Crystal record: LiSr4Ta2NbO12 (I4/mmm)

LiSr4Ta2NbO12 was derived from LiSr4Ta3O12 (Im-3m) by replacing 33.3% of the Ta by Nb in an ordered pattern.

Method
The geometry is from HSE06 (VASP, 520 eV cutoff) under symmetry constraints. Values from r2SCAN (VASP) and the machine-learned potential MACE-MPA-0 follow a separate relaxation.

Computing times, on virtual CPUs of a shared Intel Xeon server
Method | k-points | One run
HSE06 (VASP) | 3×3×3 | 24 min on 16 CPUs
r2SCAN (VASP) | 4×4×4 | 4.2 min on 2 CPUs
SCAN (VASP) | 4×4×4 | 7.8 min on 2 CPUs
mBEEF (VASP) | 4×4×4 | 3.3 min on 4 CPUs
DD-r2SCANH (VASP) | 2×2×2 | 4.9 min on 12 CPUs
MACE-MPA-0 | n/a | under 1 s on 1 CPU
One run is the wall time to compute the 20-atom cell from scratch, at fixed geometry with those k-points, plus any analysis of its bands, orbitals and charges, which differs between methods. One run of DD-r2SCANH (VASP) leaves out the run for its permittivity. Semilocal runs correct the energies, forces and stresses of HSE06 (VASP) for a coarse k-mesh, and a single run's time leaves them out.

A machine-learned potential finds that this structure, once disturbed, distorts and gains at least 25 meV per atom. The HSE06 k-mesh is coarse, which can put its gap about 0.05 eV off.

Properties
Property | Method and value
Band gap (eV) | HSE06 gives 4.11, r2SCAN gives 2.95
Formation energy (eV/atom) | HSE06 gives −3.010, r2SCAN gives −3.194, MACE-MPA-0 gives −3.014
Volume per atom (Å³) | HSE06 gives 12.99, r2SCAN gives 13.04, MACE-MPA-0 gives 13.46
Harmonic-mean electron mass (m_e) | r2SCAN gives 0.884

In HSE06 the gap is indirect; the conduction edge is mainly Nb d and Ta d.

Stability
At 0 K, MACE-MPA-0 finds it unstable, with imaginary vibration at the zone centre (down to 139i cm⁻¹).

Structure
The crystal is tetragonal (I4/mmm). Its primitive cell in extended XYZ format, in Å:
20
Lattice="-4.0141 4.0228 4.0228 4.0141 -4.0228 4.0228 4.0141 4.0228 -4.0228" pbc="T T T"
Li 0 0 0
O 2.007 0 4.023
O 2.007 4.023 0
O 0 2.009 4.023
O 4.014 2.013 0
O 4.014 0 2.013
O 0 4.023 2.009
O 2.129 0 0
O 5.899 0 0
O 0 2.117 0
O 0 5.929 0
O 0 0 2.117
O 0 0 5.929
Sr 2.007 2.011 2.011
Sr -2.007 2.011 2.011
Sr 2.007 2.011 -2.011
Sr 2.007 -2.011 2.011
Nb 4.014 0 0
Ta 0 4.023 0
Ta 0 0 4.023